Crystal record: TiSiC2 (R3m)

The starting structure is that of SiC (F-43m), with half of the Si replaced by Ti in one ordered arrangement.

Method
PBE: plane-wave DFT (GPAW), gave the structure
HSE03: hybrid DFT (VASP), at the PBE geometry
PET-MAD-S 1.6: machine-learned potential, relaxed for itself
LAK: meta-GGA DFT (VASP), at the PBE geometry

Computing times, on virtual CPUs of a shared server
Method | k-points | One run
PBE (GPAW) | 11×11×11 | 1.7 min on 2 CPUs
LAK (VASP) | 11×11×11 | not given
HSE03 (VASP) | 6×6×6 | not given
PET-MAD-S 1.6 | n/a | under 1 s on 1 CPU
One run is the wall time to compute the 4-atom cell from scratch, at fixed geometry with those k-points, plus any analysis of its bands, orbitals and charges, which differs between methods.

The formation energy's elemental references include diamond-cubic C. In LAK, the conduction edge lies off the points of symmetry and was only roughly located, which at times puts the electron mass 10% or more off.

Properties
Property | Method and value
Band gap (eV) | PBE gives 1.28, HSE03 gives 1.87, LAK gives 1.70
Formation energy (eV/atom) | PBE gives −0.101, PET-MAD-S 1.6 gives −0.225
Volume per atom (Å³) | PBE gives 11.89, PET-MAD-S 1.6 gives 11.67
Bulk modulus (GPa) | PBE gives 180, PET-MAD-S 1.6 gives 181
Harmonic-mean electron mass (m_e) | LAK gives 0.715
Harmonic-mean hole mass (m_e) | PBE gives 1.42, LAK gives 1.43
Shear modulus (GPa) | PBE gives 68, PET-MAD-S 1.6 gives 98
Debye temperature from elasticity (K) | PBE gives 648, PET-MAD-S 1.6 gives 767
Highest TO phonon at Γ (cm⁻¹) | PBE gives 739, PET-MAD-S 1.6 gives 781

In PBE the gap is indirect; the valence edge is mainly C p and Ti d; the conduction edge is mainly Ti d.

Stability
At 0 K, PBE finds no imaginary vibration at the zone centre.

Structure
Trigonal, R3m (No. 160, hexagonal axes), with a = 3.196 Å, c = 16.120 Å
C 3a (0, 0, 0.9937), 3a (0, 0, 0.5055)
Si 3a (0, 0, 0.8750)
Ti 3a (0, 0, 0.3759)

Ti has 4 C at 2.01 to 2.09 Å; Si has 4 C at 1.91 to 1.94 Å.